Relaxed structures: Cs2ClBr

In Cs2ClBr, every Cl atom was replaced by F or I. Each began in the structure of Cs2ClBr, and the atoms and the lattice relaxed within its symmetry.

Cs2FBr (R-3m), relaxed in PBE:
{"group": "R-3m", "cell": {"a": 4.702, "c": 23.871}, "sites": [["Br", "3b", 0, 0, 0.5], ["Cs", "6c", 0, 0, 0.2651], ["F", "3a", 0, 0, 0]]}

Cs2IBr (R-3m), relaxed in PBE:
{"group": "R-3m", "cell": {"a": 5.379, "c": 26.486}, "sites": [["Br", "3b", 0, 0, 0.5], ["Cs", "6c", 0, 0, 0.2448], ["I", "3a", 0, 0, 0]]}
